Relaxed structures: Ti2NbN3

One point defect at a time was put into Ti2NbN3: N vacancy (next to 4 Nb and 2 Ti); Nb vacancy. The perfect cell has 30 atoms. Its lattice was held, and the atoms relaxed.

A neutral N vacancy (next to 4 Nb and 2 Ti) in Ti2NbN3 (I4/mmm), 30-atom cell, relaxed in PBEsol (VASP):
{"group": "I4/m", "cell": {"a": 6.763, "c": 12.784}, "sites": [["N", "4e", 0, 0, 0.331], ["N", "8h", 0.0951, 0.299, 0.5], ["N", "16i", 0.1011, 0.3009, 0.1702], ["Nb", "2b", 0, 0, 0.5], ["Nb", "8h", 0.0932, 0.2911, 0], ["Ti", "4e", 0, 0, 0.168], ["Ti", "16i", 0.1022, 0.3022, 0.3328]]}

A neutral Nb vacancy in Ti2NbN3 (I4/mmm), 30-atom cell, relaxed in PBEsol (VASP):
{"group": "I4/m", "cell": {"a": 6.763, "c": 12.784}, "sites": [["N", "2b", 0, 0, 0.5], ["N", "4e", 0, 0, 0.1725], ["N", "8h", 0.0953, 0.3022, 0], ["N", "16i", 0.0985, 0.2993, 0.3305], ["Nb", "8h", 0.1158, 0.3012, 0.5], ["Ti", "4e", 0, 0, 0.337], ["Ti", "16i", 0.0949, 0.2905, 0.1658]]}
